Crystal record: Sr2NiGe (R3m)

The starting structure is a calculated one from the Alexandria database (agm005676677).

Our DFT code relaxed the cell in r2SCAN, with our DFT code's soft PAW datasets, plane waves to 500 eV, Gaussian smearing of 0.1 eV. A copy was also relaxed with PBEsol (our DFT code).

Computing times, on virtual CPUs of a shared AMD EPYC server
Method | k-points | One run
r2SCAN (our DFT code) | 10×10×10 | 97 s on 1 CPU
PBEsol (our DFT code) | 10×10×10 | 60 s on 1 CPU
LAK (VASP) | 10×10×10 | not given
OFR2 (VASP) | 10×10×10 | not given
HSE06 (our DFT code) | 8×8×8 | 80 s on 6 CPUs
One run is the wall time to compute the 4-atom cell from scratch, at fixed geometry with those k-points, plus any analysis of its bands, orbitals and charges, which differs between methods.

The properties listed below are for a state with no moment on Ni. The plasma energy is the unscreened one, from the bands' slopes on the Fermi surface, which was sampled on a fine grid of its own, and not on the k-mesh. It is not the plasmon's energy, which is shifted by transitions between bands. Among metals that have been measured, Drude fits to optical data mostly come within 10% of such values for simple and noble metals. They are up to about 40% lower for transition metals and their compounds, and lower still for strongly correlated ones. The mean over directions is a root mean square, and can be far from the value in any one direction: here the values in the basal plane and along c differ by a factor of up to 3.2. The resistivity is only the part that phonons cause in a perfect, ordered crystal, by the Boltzmann equation with harmonic phonons and no thermal expansion. In tests, half of 74 compounds measured 1.1 to 2 times r2SCAN's value, or 1.2 to 2.1 times PBEsol's, in part from their defects. A quarter measured more, carbides often several times as much, and a few about a third less than was computed. The mean over directions is the inverse of the mean conductivity, and is near a polycrystal's value.

The crystal is trigonal (R3m). Its primitive cell in extended XYZ format, in Å:
4
Lattice="2.111 3.6564 0 -2.111 3.6564 0 0 -2.4376 8.2063" pbc="T T T"
Ni 0 2.438 6.15
Ge 0 0 6.148
Sr 0 4.875 8.183
Sr 0 4.875 4.114

Property | r2SCAN | PBEsol
Formation energy (eV/atom) | −0.422 | −0.414
Volume per atom (Å³) | 31.67 | 30.45
Resistivity from phonons at 300 K (mean over directions), in μΩ cm | 55.7 | 52.7
Drude plasma energy (mean over directions), in eV | 2.89 | 2.68

It has no band gap in r2SCAN. It has none in HSE06 either.

At 0 K, r2SCAN finds no imaginary vibration in a supercell of 256 atoms.